FePt2B (Pnma)

FePt2B was derived from FeCo2B (Pnma) by replacing Co by Pt.

Method
VASP relaxed the cell in PBEsol, with PBE PAW potentials (B, Fe, Pt), a 520 eV cutoff, Gaussian smearing of 0.1 eV. That geometry also served for r2SCAN (VASP). A copy was also relaxed with the machine-learned potential PET-OMat-S.

Computing times, on virtual CPUs of a shared Intel Xeon server
Method | k-points | One run
PBEsol (VASP) | 6×5×7 | not given
r2SCAN (VASP) | 6×5×7 | not given
PET-OMat-S | n/a | under 1 s on 1 CPU
PBEsol+DMFT (w2dynamics) | 8×6×6 | 15 min on 8 CPUs
One run is the wall time to compute the 16-atom cell from scratch, at fixed geometry with those k-points, plus any analysis of its bands, orbitals and charges, which differs between methods. DMFT's k-points and times are for primitive cells, which can have fewer atoms, and one run covers its bands and all the iterations of its loop.

A machine-learned potential finds that this structure, once disturbed, distorts and gains at least 14 meV per atom. The density of states is a broadened average over interpolated bands, and can be 20% or more from the value at the Fermi level itself. Bulk FePt2B was computed with parallel spins. At its relaxed geometry under PBEsol, the lower of two antiparallel starts ends about 25 meV per magnetic atom higher, and no other order was tried.

Structure
The crystal is orthorhombic (Pnma). Its primitive cell in POSCAR format:
FePt2B
1.0
5.3909 0 0
0 7.3749 0
0 0 4.8702
B Fe Pt
4 4 8
Direct
0.3832 0.25 0.9423
0.6168 0.75 0.0577
0.1168 0.75 0.4423
0.8832 0.25 0.5577
0.0384 0.25 0.1652
0.9616 0.75 0.8348
0.4616 0.75 0.6652
0.5384 0.25 0.3348
0.1839 0.0661 0.6774
0.8161 0.9339 0.3226
0.3161 0.9339 0.1774
0.6839 0.0661 0.8226
0.6839 0.4339 0.8226
0.3161 0.5661 0.1774
0.8161 0.5661 0.3226
0.1839 0.4339 0.6774

Stability
At 0 K, PET-OMat-S finds it unstable, with imaginary vibration at the zone centre (down to 33i cm⁻¹).

Properties
Formation energy (eV/atom): PBEsol gives −0.164, PET-OMat-S gives −0.155
Spin moment per atom (μB): PBEsol gives 0.70, r2SCAN gives 0.77
Volume per atom (Å³): PBEsol gives 12.10, PET-OMat-S gives 12.52
Density of states within 0.4 eV of E_F (states/eV per atom): PBEsol gives 0.69, r2SCAN gives 0.50

It has no band gap in PBEsol, and the states at the Fermi level are mainly Fe d and Pt d. Dynamical mean-field theory (PBEsol+DMFT in w2dynamics; U = 6.6 eV and J = 0.82 eV on Fe d) describes the paramagnet at 600 K. Such results depend on U and J. The paramagnet is a bad metal, in which d electrons of Fe scatter too strongly to form quasiparticles, so it has no mass enhancement. It has unscreened d moments of up to 2.3 μB.